Li2CaThTe4 (P2/m)

The starting structure is a calculated one from the Alexandria database (agm004832337).

Structure relaxed by r2SCAN in a DFT program. Relaxed separately: the hybrid HSE06 and PBEsol.

Computing times, on virtual CPUs of a shared Intel Xeon server
Method | k-points | One run
r2SCAN | 4×6×4 | 2 min on 2 CPUs
PBEsol | 4×6×4 | 1.7 min on 1 CPU
r2SCAN+SOC | 4×6×4 | 76 s on 6 CPUs
HSE06 | 2×4×2 | 3.4 min on 1 CPU
CAM-B3LYP | 2×4×2 | 5.8 min on 1 CPU
One run is the wall time to compute the 8-atom cell from scratch, at fixed geometry with those k-points, plus any analysis of its bands, orbitals and charges, which differs between methods. Semilocal runs correct the energies, forces and stresses of HSE06 and CAM-B3LYP for a coarse k-mesh, and a single run's time leaves them out.

Spin-orbit coupling is left out of the properties listed below, though the crystal holds Te and Th. The HSE06 k-mesh is coarse, which can put its gap about 0.05 eV off.

data_Li2CaThTe4
_symmetry_space_group_name_H-M 'P2/m'
_symmetry_Int_Tables_number 10
_cell_length_a 7.507
_cell_length_b 4.489
_cell_length_c 7.675
_cell_angle_alpha 90
_cell_angle_beta 109.25
_cell_angle_gamma 90
loop_
_atom_site_label
_atom_site_fract_x
_atom_site_fract_y
_atom_site_fract_z
Li1 0 0 0
Li2 0 0.5 0.5
Ca1 0.5 0.5 0
Te1 0.2444 0 0.7454
Te2 0.2415 0.5 0.253
Th1 0.5 0 0.5

At 0 K, r2SCAN finds no imaginary vibration at the zone centre, though the hybrid CAM-B3LYP in a DFT program finds a vibration that is very soft or unstable.

Property | r2SCAN | HSE06 | PBEsol
Band gap (eV) | 1.41 | 1.56 | 0.87
Formation energy (eV/atom) | −1.457 | −1.415 | −1.217
Volume per atom (Å³) | 30.53 | 30.06 | 28.90
Mean static permittivity | 20.6 | n/a | n/a
Bulk modulus (GPa) | n/a | 31 | 33
Harmonic-mean electron mass (m_e) | 0.564 | 0.466 | 0.470

In r2SCAN the gap is nearly direct; the valence edge is mainly Te p; the conduction edge is mainly Th d. CAM-B3LYP typically makes a semiconductor's gap 2.5 eV too wide. The hybrid CAM-B3LYP in a DFT program disagrees on the band gap, giving 4.33 eV.